Relaxed structures: TiTa2Ru5Al2

In TiTa2Ru5Al2, every Ta atom was replaced by Nb or W. Each began in the structure of TiTa2Ru5Al2, and the atoms and the lattice relaxed within its symmetry.

TiTa2Ru5Al2 (P4/mmm), relaxed in SOGGA (VASP):
{"group": "P4/mmm", "cell": {"a": 3.069, "c": 15.146}, "sites": [["Al", "2h", 0.5, 0.5, 0.4089], ["Ru", "1b", 0, 0, 0.5], ["Ru", "2g", 0, 0, 0.0998], ["Ru", "2g", 0, 0, 0.3048], ["Ta", "2h", 0.5, 0.5, 0.2069], ["Ti", "1c", 0.5, 0.5, 0]]}

TiTa2Ru5Al2 (P4/mmm), relaxed in r2SCAN+SOC (our DFT code):
{"group": "P4/mmm", "cell": {"a": 3.091, "c": 15.237}, "sites": [["Al", "2h", 0.5, 0.5, 0.4098], ["Ru", "1b", 0, 0, 0.5], ["Ru", "2g", 0, 0, 0.1006], ["Ru", "2g", 0, 0, 0.3044], ["Ta", "2h", 0.5, 0.5, 0.2077], ["Ti", "1c", 0.5, 0.5, 0]]}

TiNb2Ru5Al2 (P4/mmm), relaxed in PBEsol (our DFT code):
{"group": "P4/mmm", "cell": {"a": 3.071, "c": 15.196}, "sites": [["Al", "2h", 0.5, 0.5, 0.4089], ["Nb", "2h", 0.5, 0.5, 0.2073], ["Ru", "1b", 0, 0, 0.5], ["Ru", "2g", 0, 0, 0.0987], ["Ru", "2g", 0, 0, 0.3053], ["Ti", "1c", 0.5, 0.5, 0]]}

TiNb2Ru5Al2 (P4/mmm), relaxed in SOGGA (VASP):
{"group": "P4/mmm", "cell": {"a": 3.063, "c": 15.159}, "sites": [["Al", "2h", 0.5, 0.5, 0.4086], ["Nb", "2h", 0.5, 0.5, 0.2071], ["Ru", "1b", 0, 0, 0.5], ["Ru", "2g", 0, 0, 0.0988], ["Ru", "2g", 0, 0, 0.3053], ["Ti", "1c", 0.5, 0.5, 0]]}

TiNb2Ru5Al2 (P4/mmm), relaxed in LDA (VASP):
{"group": "P4/mmm", "cell": {"a": 3.051, "c": 15.113}, "sites": [["Al", "2h", 0.5, 0.5, 0.4089], ["Nb", "2h", 0.5, 0.5, 0.2072], ["Ru", "1b", 0, 0, 0.5], ["Ru", "2g", 0, 0, 0.0983], ["Ru", "2g", 0, 0, 0.3056], ["Ti", "1c", 0.5, 0.5, 0]]}

TiNb2Ru5Al2 (P4/mmm), relaxed in r2SCAN+SOC (our DFT code):
{"group": "P4/mmm", "cell": {"a": 3.091, "c": 15.256}, "sites": [["Al", "2h", 0.5, 0.5, 0.4096], ["Nb", "2h", 0.5, 0.5, 0.2079], ["Ru", "1b", 0, 0, 0.5], ["Ru", "2g", 0, 0, 0.0994], ["Ru", "2g", 0, 0, 0.305], ["Ti", "1c", 0.5, 0.5, 0]]}

TiNb2Ru5Al2 (P4/mmm), relaxed in HSE06 (our DFT code):
{"group": "P4/mmm", "cell": {"a": 3.082, "c": 15.181}, "sites": [["Al", "2h", 0.5, 0.5, 0.4103], ["Nb", "2h", 0.5, 0.5, 0.2081], ["Ru", "1b", 0, 0, 0.5], ["Ru", "2g", 0, 0, 0.1], ["Ru", "2g", 0, 0, 0.3034], ["Ti", "1c", 0.5, 0.5, 0]]}

TiW2Ru5Al2 (P4/mmm), relaxed in PBEsol (our DFT code):
{"group": "P4/mmm", "cell": {"a": 2.985, "c": 15.616}, "sites": [["Al", "2h", 0.5, 0.5, 0.4086], ["Ru", "1b", 0, 0, 0.5], ["Ru", "2g", 0, 0, 0.0961], ["Ru", "2g", 0, 0, 0.3074], ["Ti", "1c", 0.5, 0.5, 0], ["W", "2h", 0.5, 0.5, 0.2067]]}

TiW2Ru5Al2 (P4/mmm), relaxed in r2SCAN+SOC (our DFT code):
{"group": "P4/mmm", "cell": {"a": 3.008, "c": 15.591}, "sites": [["Al", "2h", 0.5, 0.5, 0.4095], ["Ru", "1b", 0, 0, 0.5], ["Ru", "2g", 0, 0, 0.0968], ["Ru", "2g", 0, 0, 0.307], ["Ti", "1c", 0.5, 0.5, 0], ["W", "2h", 0.5, 0.5, 0.208]]}
